Relaxed structures from a DFT study of interstitial Ag in GeSi (F-43m)

They can include metastable forms and reference structures, such as a clean host or a free molecule. Learned potentials proposed many of the starting structures, and made any amorphous part.

A periodic cell (AgGe27Si27, charge +1), relaxed in r2SCAN:
55
Lattice="-8.3202 0 8.3202 0 8.3202 8.3202 -8.3202 8.3202 0" pbc="T T T"
Ge -0.016 0.01 0.023
Ge -2.691 2.683 0.06
Ge -5.514 5.527 0.051
Ge -2.723 0.013 2.725
Ge -0.05 2.688 2.703
Ge -8.305 5.531 2.774
Ge -2.768 5.534 2.772
Ge -5.533 8.301 2.776
Si -4.15 4.15 4.154
Si -6.918 6.919 4.156
Si -9.703 9.686 4.174
Ge -5.532 0.046 5.531
Ge -5.534 5.529 5.537
Ge -0.041 5.534 5.519
Ge -8.299 8.301 5.54
Ge -2.773 8.302 5.536
Ge -5.534 11.032 5.54
Ge -11.084 11.086 5.54
Ge -11.03 5.527 5.561
Si -6.92 4.152 6.921
Si -9.684 6.946 6.943
Si -4.152 6.92 6.922
Si -12.455 9.713 6.938
Si -6.935 9.695 6.936
Si -9.702 12.468 6.931
Ge -8.302 5.534 8.302
Ge -11.077 8.319 8.316
Ge -5.538 8.302 8.3
Ge -13.855 11.086 8.308
Ge -8.309 11.087 8.31
Ge -11.089 13.851 8.306
Si -9.692 4.178 9.7
Si -12.449 6.947 9.712
Si -6.944 6.948 9.683
Si -15.218 9.686 9.69
Si -9.698 9.716 9.697
Si -4.172 9.685 9.707
Si -12.465 12.466 9.691
Si -6.931 12.464 9.709
Si -9.691 15.22 9.694
Ge -5.561 5.531 11.028
Ge -8.318 8.32 11.077
Ge -11.085 11.086 11.084
Ge -5.537 11.085 11.088
Si -15.332 12.399 12.389
Si -12.421 15.302 12.416
Si -9.708 6.947 12.453
Si -12.457 9.695 12.46
Si -6.938 9.713 12.456
Si -9.692 12.464 12.466
Ge -8.307 11.086 13.857
Ag -13.83 13.793 13.856
Si -9.683 9.683 15.222
Si -12.381 12.389 15.343
Si -15.281 15.3 15.288

A periodic cell (AgGe27Si27, charge -1), relaxed in r2SCAN:
55
Lattice="-8.3202 0 8.3202 0 8.3202 8.3202 -8.3202 8.3202 0" pbc="T T T"
Ge -0.062 0.038 0.062
Ge -2.728 2.725 0.053
Ge -5.552 5.535 0.058
Ge -2.721 0.026 2.731
Ge -0.052 2.724 2.731
Ge -2.778 5.551 2.78
Ge -5.547 8.311 2.777
Si -4.165 4.154 4.165
Si -6.93 6.933 4.165
Si -9.707 9.709 4.176
Ge -5.552 0.02 5.549
Ge -11.04 5.534 5.543
Ge -5.547 5.531 5.548
Ge -2.777 8.314 5.548
Ge -5.547 11.029 5.547
Ge -11.092 11.083 5.55
Ge -0.055 5.542 5.554
Ge -8.316 8.312 5.55
Si -6.931 4.155 6.932
Si -9.698 6.948 6.933
Si -4.165 6.934 6.934
Si -12.486 9.72 6.933
Si -6.934 9.699 6.939
Si -9.722 12.483 6.943
Ge -8.317 5.55 8.317
Ge -11.094 8.32 8.318
Ge -5.549 8.31 8.323
Ge -13.871 11.079 8.323
Ge -8.319 11.094 8.321
Ge -11.091 13.866 8.325
Si -9.707 4.203 9.71
Si -12.48 6.949 9.716
Si -6.935 6.946 9.702
Si -15.243 9.71 9.712
Si -9.706 9.723 9.708
Si -4.178 9.706 9.715
Si -12.477 12.479 9.691
Si -6.937 12.48 9.726
Si -9.706 15.265 9.715
Ge -5.548 5.53 11.043
Ge -8.318 8.32 11.098
Ge -11.092 11.096 11.096
Ge -5.548 11.078 11.097
Ge -8.319 13.862 11.095
Si -15.32 12.429 12.416
Si -12.439 15.317 12.429
Si -9.716 6.952 12.48
Si -12.479 9.699 12.476
Si -6.932 9.72 12.485
Si -9.687 12.484 12.475
Ge -8.323 11.082 13.869
Ag -13.883 13.861 13.88
Si -9.709 9.714 15.241
Si -12.417 12.425 15.322
Si -15.312 15.333 15.318

A periodic cell (AgGe27Si27, atomic moments summing to 0.4 μB), relaxed in r2SCAN:
55
Lattice="-8.3202 0 8.3202 0 8.3202 8.3202 -8.3202 8.3202 0" pbc="T T T"
Ge -0.026 0.005 0.031
Ge -5.522 5.524 0.048
Ge -2.698 2.691 0.053
Ge -2.714 0.01 2.721
Ge -0.044 2.695 2.708
Ge -2.766 5.537 2.77
Ge -5.533 8.301 2.771
Si -4.15 4.147 4.153
Si -6.918 6.921 4.154
Si -9.7 9.691 4.167
Ge -5.536 0.023 5.534
Ge -5.535 5.524 5.538
Ge -0.041 5.53 5.525
Ge -8.301 8.302 5.539
Ge -2.769 8.303 5.537
Ge -5.535 11.023 5.54
Ge -11.081 11.079 5.538
Ge -11.028 5.529 5.55
Si -6.921 4.148 6.922
Si -9.684 6.945 6.935
Si -4.152 6.921 6.923
Si -12.466 9.711 6.927
Si -6.932 9.693 6.935
Si -9.707 12.472 6.929
Ge -8.305 5.537 8.305
Ge -11.081 8.318 8.312
Ge -5.538 8.302 8.305
Ge -13.857 11.078 8.31
Ge -8.311 11.088 8.313
Ge -11.084 13.852 8.311
Si -9.692 4.182 9.7
Si -12.457 6.944 9.709
Si -6.936 6.945 9.686
Si -15.225 9.688 9.691
Si -9.698 9.715 9.699
Si -4.167 9.688 9.707
Si -12.467 12.47 9.686
Si -6.927 12.468 9.712
Si -9.691 15.238 9.698
Ge -5.551 5.529 11.029
Ge -8.313 8.318 11.083
Ge -11.083 11.089 11.085
Ge -5.535 11.076 11.086
Ge -8.307 13.85 11.089
Si -15.322 12.407 12.392
Si -12.427 15.308 12.419
Si -9.707 6.945 12.46
Si -12.461 9.693 12.463
Si -6.927 9.712 12.466
Si -9.685 12.47 12.467
Ge -8.309 11.078 13.857
Ag -13.836 13.795 13.855
Si -9.685 9.688 15.228
Si -12.385 12.399 15.333
Si -15.281 15.3 15.286

A periodic cell (AgGe27Si27, atomic moments summing to 0.4 μB), relaxed in r2SCAN:
55
Lattice="-8.3202 0 8.3202 0 8.3202 8.3202 -8.3202 8.3202 0" pbc="T T T"
Ge -2.784 2.773 0.059
Ge -5.623 8.252 2.715
Ge -0.02 2.766 2.753
Ge -2.786 5.536 2.758
Si -4.168 4.151 4.142
Si -6.962 6.905 4.148
Si -9.722 9.691 4.137
Ge -8.278 2.75 5.537
Ge -2.783 2.753 5.524
Ge -5.553 5.533 5.525
Ge -0.01 5.529 5.524
Ge -2.768 8.245 5.512
Ge -8.335 8.3 5.522
Ge -5.633 11.088 5.512
Si -6.929 4.165 6.918
Si -9.721 6.939 6.917
Si -4.165 6.914 6.909
Si -12.491 9.693 6.91
Si -6.956 9.689 6.912
Si -9.715 12.467 6.909
Ge -5.558 2.756 8.296
Ge -8.325 5.546 8.293
Ge -2.779 5.529 8.295
Ge -11.114 8.302 8.301
Ge -5.544 8.314 8.286
Ge -8.321 11.082 8.293
Ge -5.644 13.9 8.379
Ge -8.306 16.579 8.356
Si -9.704 4.181 9.699
Si -12.49 6.924 9.692
Si -6.932 6.94 9.674
Si -15.272 9.719 9.688
Si -9.705 9.691 9.66
Si -4.181 9.695 9.704
Si -12.492 12.476 9.669
Si -6.968 12.473 9.715
Si -9.733 15.228 9.709
Ge -11.111 11.056 11.015
Ge -5.551 5.541 11.06
Ge -8.317 8.315 11.062
Ge -2.792 8.3 11.077
Ge -5.558 11.082 11.077
Ge -8.333 13.845 11.077
Si -9.694 6.914 12.44
Si -12.556 9.634 12.37
Si -15.277 12.497 12.436
Si -6.927 9.697 12.455
Si -9.724 12.478 12.455
Si -12.505 15.258 12.46
Ge -5.566 8.302 13.854
Ge -11.125 13.893 13.86
Ag -11.253 11.026 13.98
Si -15.277 15.249 15.229
Si -9.642 9.649 15.297
Si -12.576 12.586 15.318

A periodic cell (AgGe64Si64, atomic moments summing to 0.3 μB), relaxed in r2SCAN:
129
Lattice="-11.0936 0 11.0936 0 11.0936 11.0936 -11.0936 11.0936 0" pbc="T T T"
Ge -0.045 0.041 0.045
Ge -2.77 2.772 0.003
Ge -5.487 5.488 0.057
Ge -8.311 8.322 0.065
Ge -2.772 0.001 2.772
Ge -5.543 2.773 2.776
Ge -0.001 2.773 2.77
Ge -8.319 5.55 2.779
Ge -2.773 5.544 2.773
Ge -11.099 8.324 2.778
Ge -5.545 8.324 2.778
Ge -8.323 11.102 2.78
Si -4.163 4.167 4.163
Si -6.934 6.942 4.161
Si -9.708 9.711 4.159
Si -12.481 12.484 4.159
Ge -5.495 0.045 5.499
Ge -8.319 2.781 5.543
Ge -2.776 2.773 5.545
Ge -0.055 5.49 5.492
Ge -11.092 5.55 5.548
Ge -5.549 5.552 5.549
Ge -13.861 8.324 5.541
Ge -8.321 8.325 5.548
Ge -2.779 8.324 5.545
Ge -11.093 11.095 5.548
Ge -8.32 13.865 5.543
Si -6.935 4.165 6.935
Si -9.706 6.941 6.934
Si -4.161 6.941 6.934
Si -12.483 9.712 6.933
Si -6.935 9.713 6.934
Si -15.241 12.498 6.938
Si -9.707 12.488 6.934
Si -12.499 15.244 6.94
Ge -8.321 0.063 8.318
Ge -11.097 2.781 8.321
Ge -5.543 2.782 8.319
Ge -13.86 5.549 8.321
Ge -2.78 5.549 8.319
Ge -8.32 5.55 8.32
Ge -16.573 8.324 8.328
Ge -11.092 8.325 8.319
Ge -5.548 8.325 8.321
Ge -0.064 8.324 8.311
Ge -13.86 11.102 8.319
Ge -8.321 11.097 8.32
Ge -2.78 11.102 8.322
Ge -11.098 13.865 8.32
Ge -5.544 13.864 8.32
Ge -8.32 16.575 8.321
Si -9.706 4.165 9.705
Si -12.48 6.942 9.706
Si -6.935 6.941 9.706
Si -15.232 9.732 9.72
Si -9.706 9.713 9.706
Si -4.159 9.711 9.707
Si -18.02 12.509 9.715
Si -12.483 12.489 9.708
Si -6.935 12.487 9.706
Si -9.722 15.241 9.72
Si -15.253 15.26 9.704
Si -12.503 18.027 9.715
Ge -8.322 2.781 11.097
Ge -5.548 5.55 11.093
Ge -11.091 5.552 11.091
Ge -13.862 8.325 11.095
Ge -8.319 8.325 11.092
Ge -2.78 8.324 11.099
Ge -16.64 11.105 11.094
Ge -11.094 11.097 11.093
Ge -5.548 11.095 11.092
Ge -13.867 13.874 11.092
Ge -8.321 13.865 11.096
Ge -11.098 16.647 11.095
Si -12.477 4.167 12.477
Si -15.239 6.947 12.494
Si -9.707 6.942 12.479
Si -18.015 9.731 12.501
Si -12.482 9.715 12.481
Si -6.934 9.711 12.481
Si -20.796 12.496 12.49
Si -15.253 12.493 12.481
Si -9.708 12.488 12.481
Si -4.16 12.483 12.48
Si -6.941 15.243 12.498
Si -18.03 15.26 12.481
Si -12.484 15.262 12.482
Si -15.253 18.034 12.48
Si -9.718 18.026 12.5
Si -12.495 20.803 12.493
Ge -8.322 5.55 13.861
Ge -11.096 8.324 13.862
Ge -5.542 8.324 13.862
Ge -13.868 11.1 13.866
Ge -8.318 11.102 13.86
Ge -16.643 13.874 13.867
Ge -11.092 13.874 13.866
Ge -13.868 16.648 13.867
Si -12.494 6.946 15.24
Si -9.722 9.732 15.232
Si -6.938 12.497 15.243
Si -20.794 15.243 15.235
Si -18.019 18.027 15.233
Si -15.237 20.803 15.238
Si -15.253 9.714 15.252
Si -18.027 12.488 15.251
Si -12.484 12.493 15.252
Si -15.252 15.262 15.251
Si -9.705 15.26 15.252
Si -12.481 18.034 15.252
Ge -8.33 8.325 16.575
Ge -16.641 11.097 16.64
Ge -11.096 11.104 16.639
Ge -13.869 13.874 16.642
Ge -16.639 16.647 16.638
Si -12.503 9.731 18.013
Si -15.252 12.488 18.025
Si -9.717 12.509 18.016
Si -18.015 15.241 18.014
Si -12.481 15.26 18.028
Si -20.875 17.97 17.953
Si -15.232 18.026 18.015
Si -17.975 20.87 17.97
Ag -19.399 19.37 19.41
Si -12.491 12.496 20.796
Si -15.234 15.242 20.793
Si -20.85 20.863 20.85
Si -17.951 17.965 20.878

A periodic cell (AgGe64Si64, charge +1), relaxed in r2SCAN:
129
Lattice="-11.0936 0 11.0936 0 11.0936 11.0936 -11.0936 11.0936 0" pbc="T T T"
Ge -2.768 2.771 0.004
Ge -0.051 0.049 0.052
Ge -5.488 5.487 0.059
Ge -8.318 8.322 0.066
Ge -2.773 0.007 2.774
Ge -5.546 2.771 2.78
Ge -0.002 2.773 2.77
Ge -8.319 5.549 2.784
Ge -2.774 5.55 2.776
Ge -11.097 8.325 2.785
Ge -5.546 8.323 2.782
Ge -8.321 11.098 2.783
Si -4.16 4.162 4.16
Si -6.933 6.937 4.166
Si -9.706 9.709 4.167
Si -12.482 12.485 4.16
Ge -5.493 0.05 5.495
Ge -8.321 2.787 5.545
Ge -2.779 2.774 5.547
Ge -5.545 5.548 5.545
Ge -0.056 5.489 5.492
Ge -11.094 5.552 5.549
Ge -13.857 8.326 5.547
Ge -2.783 8.323 5.545
Ge -11.097 11.098 5.544
Ge -5.548 11.098 5.548
Ge -8.324 13.861 5.546
Ge -8.32 8.323 5.551
Si -6.935 4.169 6.934
Si -9.708 6.937 6.934
Si -4.166 6.937 6.933
Si -12.475 9.71 6.937
Si -6.934 9.711 6.934
Si -15.246 12.493 6.946
Si -9.709 12.476 6.934
Si -12.497 15.241 6.944
Ge -8.321 0.069 8.321
Ge -11.097 2.787 8.322
Ge -5.546 2.788 8.321
Ge -13.859 5.548 8.324
Ge -2.784 5.549 8.319
Ge -8.321 5.553 8.321
Ge -16.576 8.322 8.325
Ge -11.091 8.323 8.323
Ge -5.551 8.323 8.319
Ge -0.065 8.323 8.318
Ge -13.86 11.099 8.321
Ge -8.322 11.094 8.321
Ge -2.783 11.098 8.321
Ge -11.096 13.863 8.319
Ge -5.547 13.861 8.323
Ge -8.32 16.576 8.323
Si -9.707 4.169 9.707
Si -12.476 6.938 9.709
Si -6.934 6.937 9.707
Si -15.238 9.727 9.724
Si -9.709 9.711 9.709
Si -4.167 9.71 9.705
Si -18.013 12.503 9.723
Si -12.481 12.484 9.71
Si -6.934 12.477 9.708
Si -9.723 15.24 9.724
Si -15.254 15.259 9.712
Si -12.501 18.017 9.721
Ge -8.322 2.787 11.096
Ge -11.097 5.547 11.097
Ge -5.549 5.552 11.094
Ge -13.861 8.323 11.097
Ge -8.322 8.323 11.091
Ge -2.785 8.325 11.096
Ge -16.637 11.104 11.1
Ge -11.095 11.098 11.094
Ge -5.545 11.098 11.097
Ge -13.867 13.872 11.095
Ge -8.319 13.863 11.096
Ge -11.097 16.645 11.097
Si -12.482 4.162 12.483
Si -15.241 6.945 12.494
Si -9.71 6.938 12.475
Si -18.012 9.726 12.499
Si -12.482 9.714 12.481
Si -6.937 9.711 12.475
Si -20.789 12.492 12.49
Si -15.252 12.489 12.484
Si -9.711 12.485 12.48
Si -4.16 12.484 12.482
Si -6.943 15.24 12.498
Si -18.024 15.258 12.482
Si -12.482 15.258 12.481
Si -15.255 18.026 12.481
Si -9.722 18.016 12.501
Si -12.494 20.791 12.494
Ge -8.325 5.549 13.857
Ge -11.097 8.324 13.86
Ge -5.547 8.325 13.857
Ge -13.868 11.098 13.868
Ge -8.322 11.099 13.859
Ge -16.641 13.873 13.87
Ge -11.096 13.872 13.866
Ge -13.868 16.643 13.868
Si -12.492 6.946 15.244
Si -9.725 9.727 15.237
Si -6.946 12.492 15.247
Si -20.791 15.24 15.238
Si -18.015 18.016 15.234
Si -15.239 20.79 15.238
Si -15.255 9.714 15.254
Si -18.025 12.484 15.255
Si -12.485 12.489 15.251
Si -15.255 15.26 15.255
Si -9.712 15.258 15.254
Si -12.482 18.026 15.255
Ge -8.325 8.323 16.576
Ge -11.1 11.105 16.636
Ge -13.87 13.873 16.641
Ge -16.642 16.645 16.641
Si -12.499 9.726 18.011
Si -15.255 12.484 18.025
Si -9.723 12.504 18.012
Si -18.013 15.238 18.012
Si -12.482 15.258 18.024
Si -20.878 17.961 17.953
Si -15.234 18.016 18.014
Si -17.966 20.875 17.964
Ag -19.401 19.378 19.413
Si -12.489 12.491 20.789
Si -15.237 15.238 20.792
Si -17.95 17.958 20.881
Si -20.863 20.87 20.861

A periodic cell (AgGe27Si27, charge +1), relaxed in r2SCAN:
55
Lattice="-8.3202 0 8.3202 0 8.3202 8.3202 -8.3202 8.3202 0" pbc="T T T"
Ge -5.536 5.516 0.036
Ge -8.33 8.315 0.028
Ge -5.542 2.765 2.791
Ge -8.323 5.54 2.804
Ge -2.795 5.522 2.775
Ge -11.096 8.316 2.793
Ge -5.555 8.313 2.795
Ge -8.345 11.065 2.779
Si -4.177 4.167 4.181
Si -6.942 6.939 4.183
Si -9.716 9.7 4.185
Ge -8.333 2.766 5.581
Ge -2.765 2.794 5.55
Ge -11.089 5.514 5.588
Ge -5.559 5.546 5.566
Ge -8.331 8.313 5.569
Ge -2.784 8.316 5.573
Ge -5.542 11.069 5.578
Ge -8.374 13.791 5.61
Ge -13.747 8.402 5.698
Si -6.943 4.166 6.947
Si -9.713 6.931 6.95
Si -4.174 6.934 6.949
Si -6.943 9.7 6.952
Si -12.408 9.797 7.031
Si -9.74 12.466 6.991
Ge -8.349 5.521 8.328
Ge -2.778 5.57 8.343
Ge -11.098 8.294 8.347
Ge -5.55 8.32 8.336
Ge -8.302 11.108 8.331
Ge -2.779 11.064 8.342
Ge -5.573 2.788 8.355
Si -9.723 4.144 9.721
Si -12.494 6.931 9.732
Si -6.963 6.934 9.676
Si -15.259 9.699 9.729
Si -4.167 9.698 9.732
Si -9.781 9.793 9.659
Si -12.453 12.465 9.697
Si -6.934 12.481 9.744
Si -9.704 15.252 9.74
Ge -8.437 8.4 10.999
Ge -11.113 11.106 11.135
Ge -13.832 13.793 11.067
Si -9.761 6.934 12.477
Ag -6.929 7.055 12.518
Si -12.488 9.698 12.5
Si -6.937 9.741 12.507
Si -15.265 12.415 12.497
Si -9.702 12.478 12.509
Si -12.436 15.254 12.53
Si -9.71 9.695 15.275
Si -12.481 12.459 15.284
Si -15.233 15.253 15.329

A periodic cell (AgGe27Si27, charge +1), relaxed in HSE06:
55
Lattice="-8.3202 0 8.3202 0 8.3202 8.3202 -8.3202 8.3202 0" pbc="T T T"
Ge -0.016 0.008 0.021
Ge -2.699 2.69 0.052
Ge -5.516 5.526 0.056
Ge -2.726 0.012 2.728
Ge -0.042 2.696 2.709
Ge -5.533 2.764 2.768
Ge -8.304 5.532 2.772
Ge -2.766 5.531 2.77
Ge -5.535 8.301 2.773
Si -4.15 4.154 4.153
Si -6.918 6.921 4.155
Si -9.701 9.688 4.168
Ge -5.535 0.052 5.535
Ge -5.535 5.529 5.539
Ge -0.049 5.531 5.519
Ge -8.302 8.3 5.538
Ge -2.769 8.302 5.538
Ge -5.536 11.02 5.543
Ge -11.083 11.085 5.536
Ge -11.02 5.53 5.557
Si -6.921 4.152 6.923
Si -9.682 6.946 6.944
Si -4.152 6.921 6.921
Si -12.454 9.715 6.937
Si -6.938 9.689 6.94
Si -9.706 12.465 6.932
Ge -8.305 5.531 8.306
Ge -11.079 8.317 8.317
Ge -5.535 8.302 8.303
Ge -13.857 11.083 8.308
Ge -8.311 11.085 8.313
Ge -11.087 13.853 8.306
Si -9.693 4.17 9.7
Si -12.45 6.945 9.714
Si -6.944 6.948 9.681
Si -15.223 9.688 9.691
Si -9.698 9.713 9.697
Si -4.167 9.688 9.706
Si -12.462 12.464 9.687
Si -6.931 12.463 9.71
Si -9.692 15.225 9.696
Ge -5.555 5.534 11.019
Ge -8.317 8.318 11.078
Ge -11.084 11.085 11.084
Si -15.324 12.402 12.389
Si -12.421 15.309 12.418
Si -9.711 6.946 12.453
Si -12.457 9.691 12.46
Si -6.938 9.716 12.455
Si -9.687 12.463 12.463
Ge -8.306 11.084 13.859
Ag -13.833 13.794 13.856
Si -9.685 9.686 15.227
Si -12.382 12.393 15.336
Si -15.286 15.299 15.29

A periodic cell (AgGe27Si27, net moment 1 μB), relaxed in HSE06:
55
Lattice="-8.3202 0 8.3202 0 8.3202 8.3202 -8.3202 8.3202 0" pbc="T T T"
Ge -0.026 0.005 0.031
Ge -5.522 5.524 0.048
Ge -2.698 2.691 0.053
Ge -2.714 0.01 2.721
Ge -0.044 2.695 2.708
Ge -2.766 5.537 2.77
Ge -5.533 8.301 2.771
Si -4.15 4.147 4.153
Si -6.918 6.921 4.154
Si -9.7 9.691 4.167
Ge -5.536 0.023 5.534
Ge -5.535 5.524 5.538
Ge -0.041 5.53 5.525
Ge -8.301 8.302 5.539
Ge -2.769 8.303 5.537
Ge -5.535 11.023 5.54
Ge -11.081 11.079 5.538
Ge -11.028 5.529 5.55
Si -6.921 4.148 6.922
Si -9.684 6.945 6.935
Si -4.152 6.921 6.923
Si -12.466 9.711 6.927
Si -6.932 9.693 6.935
Si -9.707 12.472 6.929
Ge -8.305 5.537 8.305
Ge -11.081 8.318 8.312
Ge -5.538 8.302 8.305
Ge -13.857 11.078 8.31
Ge -8.311 11.088 8.313
Ge -11.084 13.852 8.311
Si -9.692 4.182 9.7
Si -12.457 6.944 9.709
Si -6.936 6.945 9.686
Si -15.225 9.688 9.691
Si -9.698 9.715 9.699
Si -4.167 9.688 9.707
Si -12.467 12.47 9.686
Si -6.927 12.468 9.712
Si -9.691 15.238 9.698
Ge -5.551 5.529 11.029
Ge -8.313 8.318 11.083
Ge -11.083 11.089 11.085
Ge -5.535 11.076 11.086
Ge -8.307 13.85 11.089
Si -15.322 12.407 12.392
Si -12.427 15.308 12.419
Si -9.707 6.945 12.46
Si -12.461 9.693 12.463
Si -6.927 9.712 12.466
Si -9.685 12.47 12.467
Ge -8.309 11.078 13.857
Ag -13.836 13.795 13.855
Si -9.685 9.688 15.228
Si -12.385 12.399 15.333
Si -15.281 15.3 15.286

A periodic cell (AgGe27Si27, charge -1), relaxed in HSE06:
55
Lattice="-8.3202 0 8.3202 0 8.3202 8.3202 -8.3202 8.3202 0" pbc="T T T"
Ge -0.062 0.038 0.062
Ge -2.728 2.725 0.053
Ge -5.552 5.535 0.058
Ge -2.721 0.026 2.731
Ge -0.052 2.724 2.731
Ge -2.778 5.551 2.78
Ge -5.547 8.311 2.777
Si -4.165 4.154 4.165
Si -6.93 6.933 4.165
Si -9.707 9.709 4.176
Ge -5.552 0.02 5.549
Ge -11.04 5.534 5.543
Ge -5.547 5.531 5.548
Ge -2.777 8.314 5.548
Ge -5.547 11.029 5.547
Ge -11.092 11.083 5.55
Ge -0.055 5.542 5.554
Ge -8.316 8.312 5.55
Si -6.931 4.155 6.932
Si -9.698 6.948 6.933
Si -4.165 6.934 6.934
Si -12.486 9.72 6.933
Si -6.934 9.699 6.939
Si -9.722 12.483 6.943
Ge -8.317 5.55 8.317
Ge -11.094 8.32 8.318
Ge -5.549 8.31 8.323
Ge -13.871 11.079 8.323
Ge -8.319 11.094 8.321
Ge -11.091 13.866 8.325
Si -9.707 4.203 9.71
Si -12.48 6.949 9.716
Si -6.935 6.946 9.702
Si -15.243 9.71 9.712
Si -9.706 9.723 9.708
Si -4.178 9.706 9.715
Si -12.477 12.479 9.691
Si -6.937 12.48 9.726
Si -9.706 15.265 9.715
Ge -5.548 5.53 11.043
Ge -8.318 8.32 11.098
Ge -11.092 11.096 11.096
Ge -5.548 11.078 11.097
Ge -8.319 13.862 11.095
Si -15.32 12.429 12.416
Si -12.439 15.317 12.429
Si -9.716 6.952 12.48
Si -12.479 9.699 12.476
Si -6.932 9.72 12.485
Si -9.687 12.484 12.475
Ge -8.323 11.082 13.869
Ag -13.883 13.861 13.88
Si -9.709 9.714 15.241
Si -12.417 12.425 15.322
Si -15.312 15.333 15.318

A periodic cell (AgGe27Si27, charge +1), relaxed in DD-RSH-CAM:
55
Lattice="-8.3202 0 8.3202 0 8.3202 8.3202 -8.3202 8.3202 0" pbc="T T T"
Ge -0.018 0.011 0.024
Ge -2.696 2.686 0.056
Ge -5.515 5.526 0.056
Ge -2.723 0.014 2.725
Ge -0.046 2.692 2.706
Ge -5.534 2.765 2.768
Ge -8.304 5.531 2.772
Ge -2.767 5.531 2.771
Ge -5.535 8.3 2.774
Si -4.15 4.154 4.154
Si -6.918 6.92 4.155
Si -9.702 9.688 4.17
Ge -5.535 0.051 5.535
Ge -5.535 5.528 5.539
Ge -0.048 5.531 5.519
Ge -8.301 8.299 5.538
Ge -2.77 8.301 5.538
Ge -5.536 11.019 5.543
Ge -11.084 11.085 5.537
Ge -11.02 5.53 5.558
Si -6.921 4.152 6.922
Si -9.682 6.947 6.944
Si -4.152 6.921 6.921
Si -12.454 9.715 6.937
Si -6.938 9.69 6.939
Si -9.705 12.465 6.932
Ge -8.304 5.532 8.305
Ge -11.078 8.317 8.317
Ge -5.535 8.3 8.302
Ge -13.857 11.084 8.307
Ge -8.31 11.086 8.312
Ge -11.088 13.853 8.306
Si -9.693 4.173 9.7
Si -12.45 6.945 9.714
Si -6.944 6.948 9.681
Si -15.221 9.688 9.691
Si -9.698 9.714 9.697
Si -4.169 9.688 9.706
Si -12.462 12.465 9.687
Si -6.931 12.463 9.71
Si -9.692 15.223 9.696
Ge -5.556 5.534 11.02
Ge -8.317 8.318 11.078
Ge -11.085 11.085 11.084
Si -15.327 12.398 12.386
Si -12.418 15.311 12.415
Si -9.71 6.946 12.453
Si -12.457 9.691 12.46
Si -6.938 9.715 12.455
Si -9.688 12.463 12.464
Ge -8.306 11.084 13.858
Ag -13.834 13.795 13.856
Si -9.685 9.686 15.225
Si -12.379 12.389 15.339
Si -15.288 15.302 15.293

A periodic cell (AgGe27Si27, net moment 1 μB), relaxed in DD-RSH-CAM:
55
Lattice="-8.3202 0 8.3202 0 8.3202 8.3202 -8.3202 8.3202 0" pbc="T T T"
Ge -0.032 0.008 0.037
Ge -2.698 2.69 0.052
Ge -5.525 5.525 0.051
Ge -2.709 0.013 2.717
Ge -0.045 2.694 2.707
Ge -2.765 5.534 2.769
Ge -5.535 8.3 2.769
Si -4.151 4.15 4.153
Si -6.919 6.922 4.154
Si -9.7 9.692 4.165
Ge -5.537 0.025 5.534
Ge -11.022 5.53 5.546
Ge -5.535 5.525 5.538
Ge -0.045 5.53 5.528
Ge -8.303 8.301 5.538
Ge -2.766 8.302 5.539
Ge -5.536 11.018 5.541
Ge -11.082 11.077 5.536
Si -6.921 4.149 6.922
Si -9.684 6.945 6.936
Si -4.151 6.922 6.923
Si -12.466 9.711 6.927
Si -6.933 9.69 6.936
Si -9.709 12.469 6.93
Ge -8.306 5.534 8.307
Ge -11.082 8.316 8.313
Ge -5.535 8.301 8.308
Ge -13.858 11.076 8.309
Ge -8.309 11.088 8.313
Ge -11.083 13.853 8.311
Si -9.693 4.178 9.699
Si -12.458 6.942 9.71
Si -6.937 6.945 9.685
Si -15.227 9.689 9.691
Si -9.697 9.714 9.697
Si -4.164 9.69 9.707
Si -12.466 12.468 9.684
Si -6.926 12.467 9.714
Si -9.692 15.238 9.698
Ge -5.548 5.531 11.025
Ge -8.313 8.316 11.083
Ge -11.083 11.088 11.085
Ge -5.533 11.075 11.088
Ge -8.306 13.851 11.088
Si -15.326 12.405 12.387
Si -12.42 15.317 12.413
Si -9.708 6.943 12.46
Si -12.46 9.69 12.463
Si -6.928 9.712 12.465
Si -9.682 12.469 12.465
Ge -8.308 11.077 13.859
Ag -13.839 13.799 13.855
Si -9.685 9.69 15.229
Si -12.381 12.398 15.335
Si -15.289 15.31 15.294

A periodic cell (AgGe27Si27, charge -1), relaxed in DD-RSH-CAM:
55
Lattice="-8.3202 0 8.3202 0 8.3202 8.3202 -8.3202 8.3202 0" pbc="T T T"
Ge -0.066 0.036 0.066
Ge -2.723 2.718 0.057
Ge -5.55 5.537 0.063
Ge -2.712 0.03 2.723
Ge -0.057 2.717 2.725
Ge -2.776 5.548 2.779
Ge -5.549 8.312 2.777
Si -4.164 4.158 4.164
Si -6.93 6.933 4.163
Si -9.709 9.711 4.175
Ge -5.55 0.02 5.548
Ge -11.036 5.539 5.545
Ge -5.548 5.529 5.55
Ge -8.318 8.312 5.548
Ge -5.548 11.024 5.549
Ge -11.094 11.083 5.549
Ge -0.061 5.542 5.552
Ge -2.776 8.315 5.551
Si -6.933 4.157 6.933
Si -4.163 6.933 6.935
Si -9.696 6.953 6.937
Si -12.485 9.72 6.934
Si -6.939 9.699 6.943
Si -9.723 12.481 6.942
Ge -8.319 5.548 8.319
Ge -11.096 8.32 8.319
Ge -5.546 8.311 8.323
Ge -13.87 11.079 8.322
Ge -8.322 11.096 8.326
Ge -11.091 13.861 8.326
Si -9.707 4.2 9.71
Si -12.478 6.952 9.72
Si -6.939 6.952 9.698
Si -15.243 9.711 9.708
Si -9.706 9.719 9.707
Si -4.177 9.708 9.717
Si -12.478 12.479 9.694
Si -6.936 12.48 9.728
Si -9.706 15.261 9.714
Ge -5.55 5.535 11.04
Ge -8.319 8.32 11.099
Ge -11.088 11.095 11.092
Ge -5.546 11.078 11.1
Ge -8.32 13.859 11.096
Si -15.328 12.423 12.407
Si -12.431 15.33 12.42
Si -9.72 6.955 12.478
Si -12.475 9.701 12.474
Si -6.933 9.72 12.483
Si -9.69 12.483 12.476
Ge -8.321 11.081 13.869
Ag -13.881 13.855 13.879
Si -9.705 9.715 15.241
Si -12.409 12.422 15.329
Si -15.316 15.34 15.32
